Relaxed structures: VPtSe4

In VPtSe4, every V atom was replaced by Ti or Nb. Each began in the structure of VPtSe4, and the atoms and the lattice relaxed within its symmetry.

NbPtSe4 (P2/m), held on the lattice of VPtSe4, relaxed in PBE+D3(BJ):
{"group": "P2/m", "cell": {"a": 5.359, "b": 3.57, "c": 6.287, "beta": 90.18}, "sites": [["Nb", "1a", 0, 0, 0], ["Pt", "1f", 0, 0.5, 0.5], ["Se", "2m", 0.2687, 0, 0.3366], ["Se", "2n", 0.2873, 0.5, 0.8286]]}
